Computed properties of LaCr2SiGeC (P4mm)

LaCr2SiGeC was built from LaCr2Si2C (P4/mmm) by replacing 50% of the Si by Ge in an ordered pattern.

The geometry is from r2SCAN (our DFT code, 500 eV cutoff) under symmetry constraints. Values from the hybrid HSE06 (our DFT code), PBEsol (our DFT code) and the machine-learned potential PET-OMat-S follow a separate relaxation.

Computing times, on virtual CPUs of a shared AMD EPYC server
Method | k-points | One run
r2SCAN (our DFT code) | 9×9×7 | 84 s on 1 CPU
PBEsol (our DFT code) | 9×9×7 | 73 s on 1 CPU
r2SCAN (our DFT code, second run) | 9×9×7 | 50 s on 1 CPU
r2SCAN+SOC (VASP) | 9×9×7 | not given
HSE06 (our DFT code) | 7×7×6 | 72 s on 6 CPUs
HISS (our DFT code) | 7×7×6 | 70 s on 6 CPUs
PET-OMat-S | n/a | under 1 s on 1 CPU
PBEsol+DMFT (w2dynamics) | 12×12×8 | not given
One run is the wall time to compute the 6-atom cell from scratch, at fixed geometry with those k-points, plus any analysis of its bands, orbitals and charges, which differs between methods. DMFT's k-points and times are for primitive cells, which can have fewer atoms, and one run covers its bands and all the iterations of its loop.

r2SCAN tends to overstate a metal's moments. The formation energy's elemental references include diamond-cubic C. HSE06 tends to make a metal's bands too wide and its moments too large, so a GGA is often nearer to measurement. The density of states is a broadened average over interpolated bands, and can be 20% or more from the value at the Fermi level itself. The spins were started parallel, and another order may lie lower.

Formation energy (eV/atom): r2SCAN gives −0.421, HSE06 gives −0.303, PBEsol gives −0.464, PET-OMat-S gives −0.416
Spin moment per atom (μB): r2SCAN gives 0.59, HSE06 gives 0.70, PBEsol gives 0.11
Volume per atom (Å³): r2SCAN gives 15.38, HSE06 gives 15.49, PBEsol gives 14.45, PET-OMat-S gives 15.04
Bulk modulus (GPa): r2SCAN gives 132, HSE06 gives 124, PBEsol gives 155, PET-OMat-S gives 128
Density of states at E_F (states/eV per atom): r2SCAN gives 0.42, HSE06 gives 0.30, PBEsol gives 0.67
Shear modulus (GPa): r2SCAN gives 96, HSE06 gives 92, PBEsol gives 119, PET-OMat-S gives 99

It has no band gap in r2SCAN. It has none in HSE06 or HISS either. Dynamical mean-field theory (PBEsol+DMFT in w2dynamics; U = 4.5 eV and J = 0.7 eV on Cr d; no 4f states) describes the paramagnet at 600 K. Such results depend on U and J. The paramagnet is a metal whose quasiparticles are damped, so its mass enhancement is rough. It has a mass enhancement of 2.0 and unscreened d moments of up to 1.0 μB.

At 0 K, PBEsol finds no imaginary vibration at the zone centre.

The crystal is tetragonal (P4mm). Its primitive cell in fractional coordinates:
a, b, c = 4.038, 4.038, 5.661 Å; α, β, γ = 90°, 90°, 90°
C 0 0 0.5012
Ge 0.5 0.5 0.2196
Si 0.5 0.5 0.7696
Cr 0 0.5 0.5054
Cr 0.5 0 0.5054
La 0 0 0.9989